Crystal record: LaSi4C4 (P-6m2)

LaSi4C4 was modelled from LaC8 (P6/mmm) by replacing 50% of the C by B in an ordered pattern, then replacing B by Si.

VASP relaxed the cell in r2SCAN, with PBE PAW potentials (C, Si, La), a 520 eV cutoff, Gaussian smearing of 0.1 eV. A copy was also relaxed with PBEsol (Quantum ESPRESSO) and the machine-learned potential PET-OMAD-S.

Computing times, on virtual CPUs of a shared Intel Xeon server
Method | k-points | One run
r2SCAN (VASP) | 7×7×7 | not given
r2SCAN (GPAW) | 7×7×7 | 5.7 min on 4 CPUs
PBEsol (Quantum ESPRESSO) | 7×7×7 | not given
SCAN (GPAW) | 7×7×7 | 11 min on 2 CPUs
HSE06 (VASP) | 8×8×8 | not given
PET-OMAD-S | n/a | under 1 s on 1 CPU
One run is the wall time to compute the 9-atom cell from scratch, at fixed geometry with those k-points, plus any analysis of its bands, orbitals and charges, which differs between methods. HSE06 (VASP) takes its exact exchange from every second k-point along each axis.

A machine-learned potential finds that this structure, once disturbed, distorts and gains at least 258 meV per atom. The formation energy's elemental references include diamond-cubic C. The density of states is a broadened average over interpolated bands, and can be 20% or more from the value at the Fermi level itself.

The crystal is hexagonal (P-6m2). Its primitive cell in JSON:
{"lattice_angstrom": [[-3.1211, 5.4058, 0.0], [-3.1211, -5.4058, 0.0], [0.0, 0.0, 4.9142]], "species": ["Si", "Si", "Si", "Si", "C", "C", "C", "C", "La"], "fractional": [[0.3333, 0.6667, 0.5], [0.8293, 0.6585, 0.5], [0.8293, 0.1707, 0.5], [0.3415, 0.1707, 0.5], [0.6667, 0.3333, 0.5], [0.1648, 0.3296, 0.5], [0.1648, 0.8352, 0.5], [0.6704, 0.8352, 0.5], [0.0, 0.0, 0.0]]}

Property | Method and value
Formation energy (eV/atom) | r2SCAN gives 0.141, PBEsol gives 0.255, PET-OMAD-S gives 0.248
Volume per atom (Å³) | r2SCAN gives 18.42, PBEsol gives 18.10, PET-OMAD-S gives 18.18
Density of states at E_F (states/eV per atom) | r2SCAN gives 0.33, PBEsol gives 0.36

It has no band gap in r2SCAN. It has none in HSE06 either.

At 0 K, PET-OMAD-S finds it unstable, with imaginary vibration at the zone centre (down to 207i cm⁻¹). In r2SCAN it is unstable against its elements.